Relaxed structures: RbKPb2I6

One point defect at a time was put into RbKPb2I6: K interstitial; H interstitial. The perfect cell has 30 atoms. Its lattice was held, and the atoms relaxed.

RbKPb2I6 (R3), relaxed in r2SCAN:
{"group": "R3", "cell": {"a": 8.69, "c": 21.949}, "sites": [["I", "9b", 0.0613, 0.3425, 0.7914], ["I", "9b", 0.0775, 0.7335, 0.2908], ["K", "3a", 0, 0, 0.5067], ["Pb", "3a", 0, 0, 0.2131], ["Pb", "3a", 0, 0, 0.7155], ["Rb", "3a", 0, 0, 0.999]]}

RbKPb2I6 (R3), relaxed in PBEsol:
{"group": "R3", "cell": {"a": 8.587, "c": 21.56}, "sites": [["I", "9b", 0.0639, 0.3452, 0.7914], ["I", "9b", 0.0794, 0.7329, 0.2909], ["K", "3a", 0, 0, 0.5057], ["Pb", "3a", 0, 0, 0.2136], ["Pb", "3a", 0, 0, 0.716], ["Rb", "3a", 0, 0, 0.9985]]}

RbKPb2I6 (R3), relaxed in r2SCAN+rVV10:
{"group": "R3", "cell": {"a": 8.643, "c": 21.464}, "sites": [["I", "9b", 0.0589, 0.3436, 0.7916], ["I", "9b", 0.0756, 0.7313, 0.2913], ["K", "3a", 0, 0, 0.5056], ["Pb", "3a", 0, 0, 0.2134], ["Pb", "3a", 0, 0, 0.7162], ["Rb", "3a", 0, 0, 0.997]]}

A neutral K interstitial in RbKPb2I6 (R3), 30-atom cell, spin-polarized, relaxed in r2SCAN:
31
Lattice="-4.3451 7.5259 0 4.3451 7.5259 0 0 0 -21.9494" pbc="T T T"
Rb 0 0 -21.867
K 0 5.017 -21.054
Pb 0 10.035 -20.987
I -1.587 7.683 -19.271
I 2.83 9.836 -19.271
I -1.243 12.585 -19.271
K 0 5.017 -17.44
Pb 0 0 -17.252
I 0.84 2.411 -15.382
I -2.677 5.593 -15.382
I 1.837 7.048 -15.382
Rb 0 10.035 -14.442
Pb 0 5.017 -13.455
I -1.714 2.975 -11.775
I 2.626 4.554 -11.775
I -0.912 7.523 -11.775
K 0 0 -10.875
Pb 0 10.035 -9.931
I 1.85 8.054 -8.258
I -2.64 9.423 -8.258
I 0.79 12.627 -8.258
Rb 0 5.017 -7.66
Pb 0 0 -6.359
I -1.008 2.645 -4.752
I 2.559 5.33 -4.752
I -1.551 7.077 -4.752
K 0 10.035 -3.706
Pb 0 5.017 -3.007
I 0.92 7.679 -1.091
I -2.5 10.415 -1.091
I 1.58 12.01 -1.091

A neutral K interstitial in RbKPb2I6 (R3), 30-atom cell, spin-polarized, relaxed in PBEsol:
31
Lattice="-4.2937 7.4368 0 4.2937 7.4368 0 0 0 -21.5598" pbc="T T T"
Rb 0 0 -21.542
K 0 4.958 -20.672
Pb 0 9.916 -20.599
I -1.603 7.6 -18.934
I 2.807 9.685 -18.934
I -1.204 12.461 -18.934
K 0 4.958 -17.108
Pb 0 0 -16.973
I 0.803 2.376 -15.07
I -2.637 5.553 -15.07
I 1.834 6.944 -15.07
Rb 0 9.916 -14.185
Pb 0 4.958 -13.223
I -0.883 7.444 -11.551
I 2.582 10.387 -11.551
I -1.699 11.917 -11.551
K 0 0 -10.707
Pb 0 9.916 -9.743
I 1.839 7.954 -8.109
I -2.619 9.304 -8.109
I 0.78 12.489 -8.109
Rb 0 4.958 -7.54
Pb 0 0 -6.225
I -0.986 2.623 -4.681
I 2.515 5.272 -4.681
I -1.529 6.979 -4.681
K 0 9.916 -3.7
Pb 0 4.958 -2.921
I 0.878 7.594 -1.082
I -2.45 10.316 -1.082
I 1.572 11.838 -1.082

A neutral K interstitial in RbKPb2I6 (R3), 30-atom cell, spin-polarized, relaxed in r2SCAN+rVV10:
31
Lattice="-4.3215 7.4851 0 4.3215 7.4851 0 0 0 -21.4637" pbc="T T T"
Rb 0 0 -21.38
K 0 4.99 -20.6
Pb 0 9.98 -20.522
I -1.563 7.631 -18.824
I 2.816 9.801 -18.824
I -1.253 12.508 -18.824
K 0 4.99 -17.028
Pb 0 0 -16.886
I 0.853 2.379 -15.002
I -2.688 5.557 -15.002
I 1.835 7.035 -15.002
Rb 0 9.98 -14.125
Pb 0 4.99 -13.156
I -1.691 2.956 -11.479
I 2.607 4.542 -11.479
I -0.916 7.472 -11.479
K 0 0 -10.679
Pb 0 9.98 -9.681
I 1.843 8 -8.057
I -2.636 9.374 -8.057
I 0.794 12.566 -8.057
Rb 0 4.99 -7.621
Pb 0 0 -6.167
I -1.031 2.662 -4.683
I 2.532 5.261 -4.683
I -1.501 7.047 -4.683
K 0 9.98 -3.691
Pb 0 4.99 -2.928
I 0.952 7.652 -1.096
I -2.492 10.32 -1.096
I 1.54 11.969 -1.096

A neutral H interstitial in RbKPb2I6 (R3), 30-atom cell, relaxed in r2SCAN:
31
Lattice="-4.3451 7.5259 0 4.3451 7.5259 0 0 0 -21.9494" pbc="T T T"
I -1.615 4.86 -21.921
Pb 0.156 10.084 -20.997
I -0.96 12.714 -19.513
I -1.807 8.198 -19.19
I 2.638 9.482 -19.115
K -0.053 5.039 -18.278
Pb -0.005 14.939 -17.413
I -2.59 5.345 -15.636
I 1.615 6.832 -15.573
I 0.768 2.507 -15.534
Rb -0.074 9.912 -14.563
Pb -0.08 4.951 -13.748
I 2.536 4.567 -11.752
I -1.026 7.492 -11.732
I 2.5 10.445 -11.71
K 4.262 7.506 -10.656
Pb -0.102 10.023 -9.934
Rb 0.007 4.99 -8.877
I 1.69 8.187 -8.083
I 0.758 12.566 -8.059
I -2.661 9.325 -7.944
Pb 4.172 7.431 -6.068
I 1.942 5.208 -5.293
K -0.422 9.759 -4.927
I 3.058 9.735 -4.042
I -2.28 6.813 -3.94
Pb 0.085 4.781 -2.861
I -1.938 10.646 -1.545
I 0.974 7.574 -0.957
H -0.364 6.2 -0.259
Rb -4.071 7.791 -0.228

A neutral H interstitial in RbKPb2I6 (R3), 30-atom cell, relaxed in PBEsol:
31
Lattice="-4.2937 7.4368 0 4.2937 7.4368 0 0 0 -21.5598" pbc="T T T"
I -1.632 4.801 -21.526
Pb 0.137 9.998 -20.621
I -0.926 12.592 -19.203
I -1.756 8.144 -18.884
I 2.659 9.358 -18.841
K -0.032 4.978 -17.973
Pb 0.002 14.785 -17.08
I -2.543 5.27 -15.395
I 0.762 2.466 -15.272
I 1.636 6.743 -15.313
Rb -0.061 9.784 -14.304
Pb -0.087 4.896 -13.48
I 2.481 4.503 -11.536
I -0.984 7.385 -11.523
I 2.463 10.371 -11.497
K 4.204 7.427 -10.483
Pb -0.124 9.91 -9.741
Rb -0.001 4.935 -8.69
I 1.674 8.105 -7.914
I 0.717 12.418 -7.917
I -2.635 9.194 -7.801
Pb 4.099 7.333 -5.944
I 1.901 5.125 -5.218
K -0.419 9.627 -4.842
I 3.008 9.542 -3.853
I -2.249 6.713 -3.846
Pb 0.048 4.716 -2.793
I -1.896 10.511 -1.509
I 0.935 7.47 -0.973
H -0.343 6.184 -0.254
Rb -4.011 7.706 -0.259

A neutral H interstitial in RbKPb2I6 (R3), 30-atom cell, relaxed in r2SCAN+rVV10:
31
Lattice="-4.3215 7.4851 0 4.3215 7.4851 0 0 0 -21.4637" pbc="T T T"
I -1.565 4.837 -21.348
Pb 0.189 10.075 -20.567
I -0.998 12.693 -19.169
I -1.775 8.208 -18.782
I 2.559 9.463 -18.579
K -0.038 5.018 -17.896
Pb 0.008 14.855 -17.038
I -2.57 5.299 -15.314
I 1.655 6.757 -15.228
I 0.768 2.442 -15.148
Rb -0.045 9.821 -14.35
Pb -0.086 4.91 -13.42
I 2.542 4.564 -11.511
I -1.046 7.448 -11.504
I 2.473 10.373 -11.468
K 4.231 7.464 -10.444
Pb -0.132 9.975 -9.712
Rb -0.008 4.958 -8.685
I 1.659 8.141 -7.892
I -2.688 9.252 -7.774
I 0.76 12.469 -7.829
Pb 4.101 7.381 -5.886
I 1.853 5.152 -5.236
K -0.414 9.712 -4.902
I 2.992 9.653 -3.859
I -2.291 6.792 -3.772
Pb 0.065 4.765 -2.764
I -1.857 10.608 -1.582
I 1.012 7.517 -0.921
Rb -3.996 7.78 -0.301
H -0.285 6.191 -0.155
